Relaxed structures: SiGe

Biaxial strain was applied to SiGe in the (0001) plane. Positive strain is tensile. Indices refer to the conventional cell of the ordered crystal (R-3m). On the cubic axes of the simpler crystal in which Si and Ge aren't told apart, (0001) is of the type {111}. The atoms and the rest of the lattice relaxed, so that the only stress is the imposed one.

SiGe (R-3m), relaxed in WC (GPAW):
{"group": "R-3m", "cell": {"a": 3.927, "c": 19.254}, "sites": [["Ge", "6c", 0, 0, 0.1891], ["Si", "6c", 0, 0, 0.3141]]}

SiGe (R-3m), -1.5% biaxial strain in the (0001) plane, relaxed in r2SCAN (VASP):
{"group": "R-3m", "cell": {"a": 3.865, "c": 19.334}, "sites": [["Ge", "6c", 0, 0, 0.1895], ["Si", "6c", 0, 0, 0.3135]]}

SiGe (R-3m), -1.5% biaxial strain in the (0001) plane, relaxed in PBEsol (Quantum ESPRESSO):
{"group": "R-3m", "cell": {"a": 3.861, "c": 19.327}, "sites": [["Ge", "6c", 0, 0, 0.1896], ["Si", "6c", 0, 0, 0.3135]]}

SiGe (R-3m), -1.5% biaxial strain in the (0001) plane, relaxed in WC (GPAW):
{"group": "R-3m", "cell": {"a": 3.869, "c": 19.381}, "sites": [["Ge", "6c", 0, 0, 0.1896], ["Si", "6c", 0, 0, 0.3136]]}

SiGe (R-3m), -0.75% biaxial strain in the (0001) plane, relaxed in r2SCAN (VASP):
{"group": "R-3m", "cell": {"a": 3.894, "c": 19.276}, "sites": [["Ge", "6c", 0, 0, 0.1893], ["Si", "6c", 0, 0, 0.3137]]}

SiGe (R-3m), -0.75% biaxial strain in the (0001) plane, relaxed in PBEsol (Quantum ESPRESSO):
{"group": "R-3m", "cell": {"a": 3.891, "c": 19.264}, "sites": [["Ge", "6c", 0, 0, 0.1893], ["Si", "6c", 0, 0, 0.3138]]}

SiGe (R-3m), -0.75% biaxial strain in the (0001) plane, relaxed in WC (GPAW):
{"group": "R-3m", "cell": {"a": 3.898, "c": 19.316}, "sites": [["Ge", "6c", 0, 0, 0.1894], ["Si", "6c", 0, 0, 0.3139]]}

SiGe (R-3m), +0.75% biaxial strain in the (0001) plane, relaxed in r2SCAN (VASP):
{"group": "R-3m", "cell": {"a": 3.953, "c": 19.173}, "sites": [["Ge", "6c", 0, 0, 0.1888], ["Si", "6c", 0, 0, 0.3141]]}

SiGe (R-3m), +0.75% biaxial strain in the (0001) plane, relaxed in WC (GPAW):
{"group": "R-3m", "cell": {"a": 3.957, "c": 19.194}, "sites": [["Ge", "6c", 0, 0, 0.1888], ["Si", "6c", 0, 0, 0.3143]]}

SiGe (R-3m), +1.5% biaxial strain in the (0001) plane, relaxed in r2SCAN (VASP):
{"group": "R-3m", "cell": {"a": 3.983, "c": 19.124}, "sites": [["Ge", "6c", 0, 0, 0.1886], ["Si", "6c", 0, 0, 0.3143]]}

SiGe (R-3m), +1.5% biaxial strain in the (0001) plane, relaxed in WC (GPAW):
{"group": "R-3m", "cell": {"a": 3.986, "c": 19.137}, "sites": [["Ge", "6c", 0, 0, 0.1886], ["Si", "6c", 0, 0, 0.3145]]}

SiGe (R-3m), +1.5% biaxial strain in the (0001) plane, other dimensions held, relaxed in r2SCAN (VASP):
{"group": "R-3m", "cell": {"a": 3.983, "c": 19.224}, "sites": [["Ge", "6c", 0, 0, 0.1887], ["Si", "6c", 0, 0, 0.3142]]}

SiGe (R-3m), +1.5% biaxial strain in the (0001) plane, other dimensions held, relaxed in WC (GPAW):
{"group": "R-3m", "cell": {"a": 3.986, "c": 19.254}, "sites": [["Ge", "6c", 0, 0, 0.1887], ["Si", "6c", 0, 0, 0.3143]]}
